Crystal record: MnFe3N4 (P-43m)

MnFe3N4 was derived from CoN (F-43m) by replacing 75% of the Co by Fe in an ordered pattern, then replacing Co by Mn.

The geometry is from r2SCAN (VASP, 520 eV cutoff) under symmetry constraints. Single-point runs followed with the hybrid HSE06 (VASP). Values from PBEsol (GPAW) follow a separate relaxation.

Computing times, on virtual CPUs of a shared Intel Xeon server
Method | k-points | One run
r2SCAN (VASP) | 9×9×9 | not given
PBEsol (GPAW) | 9×9×9 | 2 min on 6 CPUs
MVS (VASP) | 9×9×9 | not given
HSE06 (VASP) | 8×8×8 | not given
PBEsol+DMFT (w2dynamics) | 16×16×16 | not given
One run is the wall time to compute the 8-atom cell from scratch, at fixed geometry with those k-points, plus any analysis of its bands, orbitals and charges, which differs between methods. HSE06 (VASP) takes its exact exchange from every second k-point along each axis. DMFT's k-points and times are for primitive cells, which can have fewer atoms, and one run covers its bands and all the iterations of its loop.

r2SCAN tends to overstate a metal's moments. The formation energy's elemental references include antiferromagnetic fcc Mn. Optical values are for the mean permittivity over polarisations, from direct transitions, broadened by 0.1 eV or more, and lack excitons, local fields and phonons. They have a k-mesh of their own (22×22×22), which can leave them a few per cent off. Free electrons have Gaussian fillings of 0.2 eV here, and an assumed damping of 0.1 eV. In tests on known metals, the reflectance of orange or red light was typically 5 points off, but up to 30 in coloured ones such as copper and gold. Where d or f shells are partly filled, semilocal DFT can put their empty levels several eV too low, or make an insulator a metal, and the spectrum is then far off. HSE06 tends to make a metal's bands too wide and its moments too large, so a GGA is often nearer to measurement. Bulk MnFe3N4 was computed with parallel spins. At its relaxed geometry under PBEsol, one antiparallel start ends within 15 meV per magnetic atom, so the true order is left open. That test may not hold for r2SCAN, which finds much larger moments.

The crystal is cubic (P-43m). Its primitive cell in POSCAR format:
MnFe3N4
1.0
-4.2571 0 0
0 -4.2571 0
0 0 4.2571
N Fe Mn
4 3 1
Direct
0.2418 0.2418 0.2582
0.2418 0.7582 0.7418
0.7582 0.2418 0.7418
0.7582 0.7582 0.2582
0 0 0
0 0.5 0.5
0.5 0 0.5
0.5 0.5 0

Method | Formation energy (eV/atom) | Spin moment per atom (μB) | Volume per atom (Å³) | Reflectance at 589 nm (%)
r2SCAN | −0.123 | 0.32 | 9.64 | 63.6
HSE06 | n/a | 0.33 | n/a | n/a
PBEsol | −0.256 | 0.06 | 9.31 | 64.7

It has no band gap in r2SCAN, and the states at the Fermi level are mainly Fe d and Mn d. It has none in HSE06 either. In VASP, PBEsol gives a formation energy of −0.345 eV/atom (while in GPAW it gives −0.256 eV/atom). RPA@PBEsol in the program VASP has no result, as its orbitals don't keep the cell's spin state. Dynamical mean-field theory (PBEsol+DMFT in w2dynamics; U = 7.2 eV and J = 0.82 eV on Fe d; U = 6.8 eV and J = 0.76 eV on Mn d; a static U of 6 eV on N p) describes the paramagnet at 600 K. Such results depend on U and J, and some true Mott insulators stay metals. The paramagnet is a bad metal, in which d electrons of Mn scatter too strongly to form quasiparticles, so it has no mass enhancement. It has unscreened d moments of up to 2.5 μB.

At 0 K, the machine-learned potential PET-OMat-S finds no imaginary vibration in a supercell of 64 atoms.